BaNaCuO2 (C2/c)

This crystal was built from BaAgCuO2 (C2/c; itself made from Ag2PbO2 by substitution) by replacing Ag by Na.

Method
Our DFT code relaxed the cell in PBE, with our DFT code's soft PAW datasets, plane waves to 420 eV, Gaussian smearing of 0.02 eV. That geometry also served for the hybrid r2SCAN0 (our DFT code). A copy was also relaxed with the machine-learned potential MACE-MPA-0.

Computing times, on virtual CPUs of a shared Intel Xeon (Granite Rapids) server
Method | k-points | One run
PBE (our DFT code) | 5×5×5 | 47 s on 1 CPU
r2SCAN0 (our DFT code) | 3×3×3 | 6.6 min on 1 CPU
MACE-MPA-0 | n/a | under 1 s on 1 CPU
One run is the wall time to compute the 10-atom cell from scratch, at fixed geometry with those k-points, plus any analysis of its bands, orbitals and charges, which differs between methods.

A machine-learned potential finds that this structure, once disturbed, distorts and gains at least 5 meV per atom. In PBE, the conduction edge lies off the points of symmetry and was only roughly located, which at times puts the electron mass 10% or more off.

Properties
Property | PBE | r2SCAN0 | MACE-MPA-0
Band gap (eV) | 1.78 | 4.29 | n/a
Formation energy (eV/atom) | −1.544 | n/a | −1.630
Volume per atom (Å³) | 18.10 | n/a | 17.94
Bulk modulus (GPa) | 45 | n/a | 46
Harmonic-mean electron mass (m_e) | 0.797 | n/a | n/a
Shear modulus (GPa) | 12 | n/a | 15
Debye temperature from elasticity (K) | 206 | n/a | 229

In PBE the valence edge is mainly Cu d and O p. In VASP, PBE gives a harmonic-mean electron mass of 0.871 m_e.

Stability
At 0 K, PBE finds it unstable, with imaginary vibration at the zone centre (down to 65i cm⁻¹).

Structure
The crystal is monoclinic (C2/c). Its primitive cell in POSCAR format:
BaNaCuO2
1.0
4.3614 -3.9654 -0.0567
4.3614 3.9654 -0.0567
-4.0871 0 5.2855
O Cu Na Ba
4 2 2 2
Direct
0.5667 0.9357 0.762
0.4333 0.0643 0.238
0.0643 0.4333 0.738
0.9357 0.5667 0.262
0 0.5 0
0.5 0 0.5
0.5 0.5 0
0.5 0.5 0.5
0.1134 0.8866 0.75
0.8866 0.1134 0.25

Ba has 4 O at 2.62 to 2.68 Å.